Orthorhombic Cd3MnS4 from first principles

This crystal was built from Cd3MnTe4 (Pmm2) by replacing Te by S.

Method
We optimised the atoms and lattice with plane-wave r2SCAN in our DFT code, keeping the symmetry. We then ran the hybrid HSE06 (our DFT code) on the result. For comparison we relaxed it with PBEsol (our DFT code).

Computing times, on virtual CPUs of a shared Intel Xeon (Granite Rapids) server
Method | k-points | One run
r2SCAN (our DFT code) | 3×4×4 | 2.4 min on 8 CPUs
r2SCAN (VASP) | 3×4×4 | not given
PBEsol (our DFT code) | 3×4×4 | 1.9 min on 4 CPUs
r2SCAN+rVV10 (our DFT code) | 3×4×4 | 4.5 min on 2 CPUs
HSE06 (our DFT code) | 2×2×2 | 4.1 min on 4 CPUs
One run is the wall time to compute the 16-atom cell from scratch, at fixed geometry with those k-points, plus any analysis of its bands, orbitals and charges, which differs between methods.

The formation energy's elemental references include antiferromagnetic fcc Mn and the S8 molecule. Bulk Cd3MnS4 was computed with one antiparallel order, which can lower its symmetry. At its relaxed geometry under PBEsol, the parallel order ends about 100 meV per magnetic atom higher, and no other order was tried.

Structure
The crystal is orthorhombic (Pmm2). Its 16-atom cell in extended XYZ format, in Å:
16
Lattice="0 -8.2155 0 -4.0983 0 -5.792 4.0983 0 -5.792" pbc="T T T"
Mn -2.049 -4.108 -2.914
Mn 2.049 -4.108 -2.914
Cd 0 -6.109 -5.79
Cd 2.049 0 -8.671
Cd 0 -2.107 -5.79
Cd 0 -6.109 -11.582
Cd -2.049 0 -8.671
Cd 0 -2.107 -11.582
S 2.049 -6.075 -7.292
S 0 0 -10.169
S 2.049 -2.141 -7.292
S 0 -4.108 -10.001
S -2.049 -6.075 -7.292
S 0 0 -4.377
S -2.049 -2.141 -7.292
S 0 -4.108 -4.209

Properties
Band gap (eV): r2SCAN gives 1.58, HSE06 gives 2.32, PBEsol gives 0.88
Formation energy (eV/atom): r2SCAN gives −0.902, PBEsol gives −0.601
Volume per atom (Å³): r2SCAN gives 24.38, PBEsol gives 23.44
Harmonic-mean electron mass (m_e): r2SCAN gives 0.209, PBEsol gives 0.181

In r2SCAN the gap is direct; the valence edge is mainly S p and Mn d; the conduction edge is mainly Cd s and S s.

Stability
At 0 K, the machine-learned potential MACE-MPA-0 finds no imaginary vibration at the zone centre.